Tetragonal YScSn6 from first principles

YScSn6 was derived from YScIn6 (P4/mmm) by replacing In by Ga, then replacing Ga by Sn.

VASP relaxed the cell in r2SCAN, with PBE PAW potentials (Sc_sv, Y_sv, Sn_d), a 450 eV cutoff, Gaussian smearing of 0.1 eV. A copy was also relaxed with PBEsol (VASP), the machine-learned potential PET-MAD-S 1.6 and N12 (VASP).

Computing times, on virtual CPUs of a shared Intel Xeon server
Method | k-points | One run
r2SCAN (VASP) | 10×10×5 | not given
r2SCAN (GPAW) | 10×10×5 | 4.9 min on 8 CPUs
PBEsol (VASP) | 10×10×5 | not given
N12 (VASP) | 10×10×5 | not given
PET-MAD-S 1.6 | n/a | under 1 s on 1 CPU
One run is the wall time to compute the 8-atom cell from scratch, at fixed geometry with those k-points, plus any analysis of its bands, orbitals and charges, which differs between methods.

N12 is a nonseparable gradient functional of the Minnesota family, fitted to molecules and solids. The density of states is a broadened average over interpolated bands, and can be 20% or more from the value at the Fermi level itself.

Property | r2SCAN | PBEsol | PET-MAD-S 1.6 | N12
Formation energy (eV/atom) | −0.312 | −0.435 | −0.313 | n/a
Volume per atom (Å³) | 25.15 | 24.38 | 25.02 | 24.11
Density of states at E_F (states/eV per atom) | 0.54 | 0.59 | n/a | 0.60

It has no band gap in r2SCAN, and the states at the Fermi level are mainly Sn p and Sc d.

At 0 K, PET-MAD-S 1.6 finds almost no stiffness against one strain.

The crystal is tetragonal (P4/mmm). Its primitive cell in extended XYZ format, in Å:
8
Lattice="4.671 0 0 0 4.671 0 0 0 9.2221" pbc="T T T"
Sc 0 0 4.611
Y 0 0 0
Sn 2.335 2.335 0
Sn 2.335 2.335 4.611
Sn 0 2.335 2.381
Sn 0 2.335 6.841
Sn 2.335 0 2.381
Sn 2.335 0 6.841